Relaxed structures: NiCr2S4

Films of NiCr2S4 with (001) faces were cut to different thicknesses. Each has the bulk's composition, and bare surfaces. The in-plane lattice was held at the bulk's, and all atoms relaxed.

NiCr2S4 (C2/m), spin-polarized, relaxed in r2SCAN (doubtful):
{"group": "C2/m", "cell": {"a": 12.558, "b": 3.482, "c": 6.05, "beta": 118.53}, "sites": [["Cr", "4i", 0.2389, 0.5, 0.7264], ["Ni", "2a", 0, 0, 0], ["S", "4i", 0.1257, 0, 0.4475], ["S", "4i", 0.1315, 0.5, 0.9746]]}

The (001) surface of NiCr2S4 (C2/m), 5.1 Å film, spin-polarized, relaxed in PBEsol:
7
Lattice="6.1524 0.0002 0 -0.9011 3.2053 0 0 0 17.5968" pbc="T T F"
S 3.29 0.925 6.616
Cr 4.679 1.316 8.083
S 0.607 1.9 8.249
Ni 2.491 0.7 8.798
S 3.474 2.706 9.347
Cr 0.303 0.085 9.514
S 1.692 0.476 10.981

The (001) surface of NiCr2S4 (C2/m), 5.1 Å film, spin-polarized, relaxed in r2SCAN (doubtful):
7
Lattice="6.4998 0.0392 0 -0.9316 3.3141 0 0 0 17.5968" pbc="T T F"
S 3.312 0.931 6.609
Cr 4.897 1.377 7.941
S 0.567 1.947 8.195
Ni 2.636 0.741 8.798
S 3.774 2.849 9.402
Cr 0.376 0.106 9.656
S 1.961 0.551 10.988

The (001) surface of NiCr2S4 (C2/m), 10.3 Å film, spin-polarized, relaxed in PBEsol:
14
Lattice="6.1524 0.0002 0 -0.9011 3.2053 0 0 0 22.7352" pbc="T T F"
S 3.31 0.93 6.538
Cr 4.558 1.281 8.146
S 0.443 1.854 8.307
Ni 2.197 0.618 8.424
S 3.337 2.667 9.337
Cr 0.217 0.061 10.031
S 2.13 0.599 11.223
S 5.343 1.502 11.512
Cr 1.105 2.04 12.704
S 3.236 2.639 13.398
Ni 5.277 1.483 14.311
S 0.879 0.247 14.428
Cr 2.916 0.82 14.59
S 4.164 1.171 16.197

The (001) surface of NiCr2S4 (C2/m), 10.3 Å film, spin-polarized, relaxed in r2SCAN (doubtful):
14
Lattice="6.4998 0.0392 0 -0.9316 3.3141 0 0 0 22.7352" pbc="T T F"
S 3.05 0.857 6.437
Cr 4.822 1.356 7.566
S 0.439 1.911 8.491
Ni 2.42 0.68 8.624
S 3.765 2.846 8.959
Cr 0.173 0.049 10.189
S 2.285 0.642 11.083
S 5.625 1.581 11.652
Cr 1.237 2.136 12.547
S 3.212 2.691 13.776
Ni 5.489 1.543 14.111
S 0.971 0.273 14.245
Cr 3.087 0.868 15.169
S 4.859 1.366 16.298

The (001) surface of NiCr2S4 (C2/m), 15.4 Å film, spin-polarized, relaxed in PBEsol:
21
Lattice="6.1524 0.0002 0 -0.9011 3.2053 0 0 0 27.8736" pbc="T T F"
S 3.218 0.905 6.63
Cr 4.583 1.288 8.136
S 0.464 1.86 8.388
Ni 2.261 0.636 8.669
S 3.368 2.676 9.304
Cr 0.16 0.045 10.11
S 2.187 0.615 11.102
S 5.217 1.467 11.573
Cr 1.096 2.037 12.5
S 2.988 2.569 13.781
Ni 4.983 1.401 13.937
S 0.825 0.232 14.092
Cr 2.717 0.764 15.373
S 4.748 1.335 16.301
S 1.625 2.186 16.771
Cr 3.652 2.756 17.764
S 0.445 0.125 18.57
Ni 1.552 2.165 19.205
S 3.348 0.941 19.486
Cr 5.382 1.513 19.737
S 0.594 1.896 21.244
